Relaxed structures: La5Pd2Au

One point defect at a time was put into La5Pd2Au: Pd vacancy; La vacancy (14-fold site); Au-on-La antisite (14-fold site). The perfect cell has 32 atoms. Its lattice was held, and the atoms relaxed.

La5Pd2Au (I4/mcm), relaxed in r2SCAN:
{"group": "I4/mcm", "cell": {"a": 8.31, "c": 12.988}, "sites": [["Au", "4a", 0, 0, 0.25], ["La", "4c", 0, 0, 0], ["La", "16l", 0.1611, 0.3389, 0.1465], ["Pd", "8h", 0.1284, 0.3716, 0.5]]}

La5Pd2Au (I4/mcm), relaxed in PBEsol:
{"group": "I4/mcm", "cell": {"a": 8.169, "c": 12.739}, "sites": [["Au", "4a", 0, 0, 0.25], ["La", "4c", 0, 0, 0], ["La", "16l", 0.1623, 0.3377, 0.1479], ["Pd", "8h", 0.1265, 0.3735, 0.5]]}

A neutral Pd vacancy in La5Pd2Au (I4/mcm), 32-atom cell, relaxed in r2SCAN:
{"group": "Amm2", "cell": {"a": 12.988, "b": 11.752, "c": 11.752}, "sites": [["Au", "8f", 0.2514, 0.2408, 0.751], ["La", "4c", 0.142, 0, 0.1594], ["La", "4c", 0.1507, 0, 0.8391], ["La", "4c", 0.351, 0, 0.6524], ["La", "4c", 0.3585, 0, 0.3354], ["La", "4d", 0, 0.2329, 0.733], ["La", "4e", 0.5, 0.2209, 0.7722], ["La", "8f", 0.1474, 0.1608, 0.4787], ["La", "8f", 0.3529, 0.1633, 0.0289], ["Pd", "2a", 0, 0, 0.3592], ["Pd", "2a", 0, 0, 0.6162], ["Pd", "2b", 0.5, 0, 0.1443], ["Pd", "4d", 0, 0.1306, 0.9964], ["Pd", "4e", 0.5, 0.1331, 0.4984]]}

A neutral Pd vacancy in La5Pd2Au (I4/mcm), 32-atom cell, relaxed in PBEsol:
{"group": "Amm2", "cell": {"a": 12.739, "b": 11.553, "c": 11.553}, "sites": [["Au", "8f", 0.2515, 0.2491, 0.7492], ["La", "4c", 0.1487, 0, 0.8352], ["La", "4c", 0.1492, 0, 0.1599], ["La", "4c", 0.3511, 0, 0.3415], ["La", "4c", 0.352, 0, 0.6646], ["La", "4d", 0, 0.2494, 0.7474], ["La", "4e", 0.5, 0.2495, 0.7503], ["La", "8f", 0.149, 0.1622, 0.4972], ["La", "8f", 0.3558, 0.1595, 0.0032], ["Pd", "2a", 0, 0, 0.3702], ["Pd", "2a", 0, 0, 0.6226], ["Pd", "2b", 0.5, 0, 0.1353], ["Pd", "4d", 0, 0.1266, 0.9987], ["Pd", "4e", 0.5, 0.1264, 0.5023]]}

A neutral La vacancy (14-fold site) in La5Pd2Au (I4/mcm), 32-atom cell, relaxed in r2SCAN:
{"group": "P4/m", "cell": {"a": 8.31, "c": 12.988}, "sites": [["Au", "2g", 0, 0, 0.2588], ["Au", "2h", 0.5, 0.5, 0.2507], ["La", "1b", 0, 0, 0.5], ["La", "1c", 0.5, 0.5, 0], ["La", "1d", 0.5, 0.5, 0.5], ["La", "8l", 0.1411, 0.3126, 0.1399], ["La", "8l", 0.168, 0.649, 0.3526], ["Pd", "4j", 0.1416, 0.6138, 0], ["Pd", "4k", 0.1294, 0.366, 0.5]]}

A neutral La vacancy (14-fold site) in La5Pd2Au (I4/mcm), 32-atom cell, relaxed in PBEsol:
{"group": "P4/m", "cell": {"a": 8.169, "c": 12.739}, "sites": [["Au", "2g", 0, 0, 0.2595], ["Au", "2h", 0.5, 0.5, 0.2486], ["La", "1b", 0, 0, 0.5], ["La", "1c", 0.5, 0.5, 0], ["La", "1d", 0.5, 0.5, 0.5], ["La", "8l", 0.144, 0.3136, 0.142], ["La", "8l", 0.1686, 0.6512, 0.3509], ["Pd", "4j", 0.139, 0.613, 0], ["Pd", "4k", 0.1264, 0.3687, 0.5]]}

A neutral Au-on-La antisite (14-fold site) in La5Pd2Au (I4/mcm), 32-atom cell, relaxed in r2SCAN:
{"group": "P4/m", "cell": {"a": 8.31, "c": 12.988}, "sites": [["Au", "1a", 0, 0, 0], ["Au", "2g", 0, 0, 0.2593], ["Au", "2h", 0.5, 0.5, 0.2511], ["La", "1b", 0, 0, 0.5], ["La", "1c", 0.5, 0.5, 0], ["La", "1d", 0.5, 0.5, 0.5], ["La", "8l", 0.1407, 0.3079, 0.139], ["La", "8l", 0.1694, 0.648, 0.3541], ["Pd", "4j", 0.1393, 0.6164, 0], ["Pd", "4k", 0.1278, 0.3649, 0.5]]}

A neutral Au-on-La antisite (14-fold site) in La5Pd2Au (I4/mcm), 32-atom cell, relaxed in PBEsol:
{"group": "P4/m", "cell": {"a": 8.169, "c": 12.739}, "sites": [["Au", "1a", 0, 0, 0], ["Au", "2g", 0, 0, 0.2581], ["Au", "2h", 0.5, 0.5, 0.2489], ["La", "1b", 0, 0, 0.5], ["La", "1c", 0.5, 0.5, 0], ["La", "1d", 0.5, 0.5, 0.5], ["La", "8l", 0.1436, 0.3101, 0.1414], ["La", "8l", 0.1699, 0.6502, 0.3521], ["Pd", "4j", 0.1362, 0.6178, 0], ["Pd", "4k", 0.1251, 0.367, 0.5]]}
